Computed properties of YCuF6 (R-3)

The starting structure is a calculated one from the Alexandria database (agm002269691).

We optimised the atoms and lattice with plane-wave PBEsol in our DFT code, keeping the symmetry. For comparison we relaxed it with the hybrid HSE06 (our DFT code) and the machine-learned potential SevenNet-0.

Computing times, on virtual CPUs of a shared AMD EPYC server
Method | k-points | One run
PBEsol (our DFT code) | 9×9×9 | 87 s on 1 CPU
HLE17 (VASP) | 9×9×9 | not given
r2SCAN (our DFT code) | 9×9×9 | 71 s on 1 CPU
HSE06 (our DFT code) | 9×9×9 | 57 s on 16 CPUs
HSE12s (our DFT code) | 9×9×9 | 70 s on 16 CPUs
HSE12s (VASP) | 5×5×5 | not given
SevenNet-0 | n/a | under 1 s on 1 CPU
One run is the wall time to compute the 8-atom cell from scratch, at fixed geometry with those k-points, plus any analysis of its bands, orbitals and charges, which differs between methods.

Bulk YCuF6 was computed with parallel spins. At its relaxed geometry under PBEsol, the lower of two antiparallel starts ends within 15 meV per magnetic atom, so the true order is left open.

{"space_group": "R-3 (No. 148, hexagonal axes)", "abc_angstrom": [5.301, 5.301, 14.069], "angles": [90, 90, 120], "sites": [["F", "18f", 0.028, 0.394, 0.2447], ["Cu", "3b", 0, 0, 0.5], ["Y", "3a", 0, 0, 0]]}

Y has 6 F at 2.17 Å; Cu has 6 F at 1.89 Å.

At 0 K, PBEsol finds no imaginary vibration at the zone centre.

Band gap (eV): PBEsol gives 0.98, HSE06 gives 4.06
Formation energy (eV/atom): PBEsol gives −2.692, HSE06 gives −2.903, SevenNet-0 gives −2.652
Spin moment per atom (μB): PBEsol gives 0.25, HSE06 gives 0.25
Volume per atom (Å³): PBEsol gives 14.26, HSE06 gives 15.36, SevenNet-0 gives 15.23
Bulk modulus (GPa): PBEsol gives 15, SevenNet-0 gives 15
Shear modulus (GPa): PBEsol gives 22, SevenNet-0 gives 18

In PBEsol the valence edge is mainly F p and Cu d; the conduction edge is mainly Cu d and F p. In VASP, PBEsol gives a volume per atom of 13.91 Å³. The hybrid HSE12s in our DFT code disagrees on the band gap, giving 5.32 eV.